Cd2Be2S3Se (Pmm2)

This crystal was derived from Cd2Zn2S3Se (Pmm2; itself made from ZnS by substitution) by replacing Zn by Be.

Method
LDA: plane-wave DFT (VASP), gave the structure
B3LYP: hybrid DFT (VASP), at the LDA geometry
PET-MAD-S 1.6+D3(BJ): machine-learned potential, relaxed for itself
MS2: meta-GGA DFT (VASP), at the LDA geometry

Computing times, on virtual CPUs of a shared server
Method | k-points | One run
LDA (VASP) | 7×7×3 | 64 s on 1 CPU
MS2 (VASP) | 7×7×3 | 5.3 min on 1 CPU
B3LYP (VASP) | 4×4×1 | 2.9 min on 1 CPU
PET-MAD-S 1.6+D3(BJ) | n/a | under 1 s on 1 CPU
One run is the wall time to compute the 8-atom cell from scratch, at fixed geometry with those k-points, plus any analysis of its bands, orbitals and charges, which differs between methods.

The formation energy's elemental references include the S8 molecule.

Properties
Property | Method and value
Band gap (eV) | LDA gives 1.40, B3LYP gives 3.01, MS2 gives 1.95
Formation energy (eV/atom) | LDA gives −0.782, PET-MAD-S 1.6+D3(BJ) gives −0.930
Volume per atom (Å³) | LDA gives 19.21, PET-MAD-S 1.6+D3(BJ) gives 19.73
Bulk modulus (GPa) | PET-MAD-S 1.6+D3(BJ) gives 74
Harmonic-mean electron mass (m_e) | LDA gives 0.196, MS2 gives 0.241

In LDA the gap is direct; the valence edge is mainly Se p and S p; the conduction edge is mainly S s and Cd s.

Stability
At 0 K, PET-MAD-S 1.6+D3(BJ) finds no imaginary vibration in a supercell of 32 atoms.

Structure
The crystal is orthorhombic (Pmm2). Its primitive cell in POSCAR format:
Cd2Be2S3Se
1.0
3.6913 0 0
0 3.7289 0
0 0 11.1633
S Be Se Cd
3 2 1 2
Direct
0.5 0 0.3808
0 0.5 0.6734
0.5 0 0.8684
0 0 0.9683
0.5 0.5 0.7695
0 0.5 0.0761
0.5 0.5 0.2361
0 0 0.5273